ZrNb3O8 (Cm)

This crystal was derived from ZrTi3O8 (Cm; itself made from TiO2 by substitution) by replacing Ti by Nb.

How was it computed?
The geometry is from PBE (VASP, 520 eV cutoff) under symmetry constraints. Values from the machine-learned potential SevenNet-l3i5 follow a separate relaxation.

Computing times, on virtual CPUs of a shared server
Method | k-points | One run
PBE (VASP) | 9×9×5 | 3.3 min on 12 CPUs
SevenNet-l3i5 | n/a | under 1 s on 1 CPU
One run is the wall time to compute the 12-atom cell from scratch, at fixed geometry with those k-points, plus any analysis of its bands, orbitals and charges, which differs between methods.

The density of states is a broadened average over interpolated bands, and can be 20% or more from the value at the Fermi level itself.

Where are the atoms?
The crystal is monoclinic, Cm (No. 8), with a = 12.658 Å, b = 4.024 Å, c = 6.954 Å, β = 106.2°. Its sites are O 2a (0.0617, 0, 0.372), 2a (0.6380, 0, 0.707), 2a (0.1349, 0, 0.004), 2a (0.9335, 0, 0.621), 2a (0.7335, 0, 0.371), 2a (0.8570, 0, 0.995), 2a (0.2732, 0, 0.674), 2a (0.3780, 0, 0.296); Nb 2a (0.8030, 0, 0.721), 2a (0.2051, 0, 0.266), 2a (0.8837, 0, 0.291); Zr 2a (0.0985, 0, 0.681).

What is known of its stability?
At 0 K, SevenNet-l3i5 finds almost no stiffness against one strain.

What does the calculation predict?
Property | PBE | SevenNet-l3i5
Formation energy (eV/atom) | −2.710 | −2.587
Volume per atom (Å³) | 14.17 | 14.47
Density of states within 0.4 eV of E_F (states/eV per atom) | 0.39 | n/a

It has no band gap in PBE, and the states at the Fermi level are mainly Nb d.